Crystal record: TiAlN (I-4m2)

TiAlN was derived from TiMoN (I-4m2; itself made from Ti2N by substitution) by replacing Mo by Al.

Method
The geometry is from PBE (VASP, 520 eV cutoff) under symmetry constraints.

Computing times, on virtual CPUs of a shared server
Method | k-points | One run
PBE (VASP) | 13×13×13 | 2.6 min on 2 CPUs
One run is the wall time to compute the 6-atom cell from scratch, at fixed geometry with those k-points, plus any analysis of its bands, orbitals and charges, which differs between methods.

The plasma energy is the unscreened one, from the bands' slopes on the Fermi surface, which was sampled on a fine grid of its own, and not on the k-mesh. It is not the plasmon's energy, which is shifted by transitions between bands. Among metals that have been measured, Drude fits to optical data mostly come within 10% of such values for simple and noble metals. They are up to about 40% lower for transition metals and their compounds, and lower still for strongly correlated ones. The mean over directions is a root mean square. The product ρλ of resistivity and mean free path follows from the Fermi surface alone, which was sampled on a fine grid of its own, and not on the k-mesh. It assumes one mean free path λ for all electrons, and gives neither ρ nor λ by itself. The smaller it is, the less resistivity a thin film's or wire's surfaces add. As a guide to real films it is rough: among metals that have been measured, fits to resistivity against thickness match it for some, and are larger for most, at times tenfold. The mean over directions is a harmonic one, and can be far from the value in any one direction: here the values in the basal plane and along c differ by a factor of up to 2.6.

Structure
The crystal is tetragonal (I-4m2). Its primitive cell in JSON:
{"lattice_angstrom": [[-2.1059, 2.1059, 4.0628], [2.1059, -2.1059, 4.0628], [2.1059, 2.1059, -4.0628]], "species": ["N", "N", "Ti", "Ti", "Al", "Al"], "fractional": [[0.75, 0.25, 0.5], [0.0, 0.0, 0.0], [0.9966, 0.4966, 0.5], [0.5034, 0.0034, 0.5], [0.2517, 0.2517, 0.0], [0.7483, 0.7483, 0.0]]}

Properties
Property | PBE
Formation energy (eV/atom) | −0.756
Volume per atom (Å³) | 12.01
Drude plasma energy (mean over directions), in eV | 3.08
Resistivity times mean free path, ρλ (mean over directions), in 10⁻¹⁶ Ω m² | 13.2

It has no band gap in PBE, and the states at the Fermi level are mainly Ti d.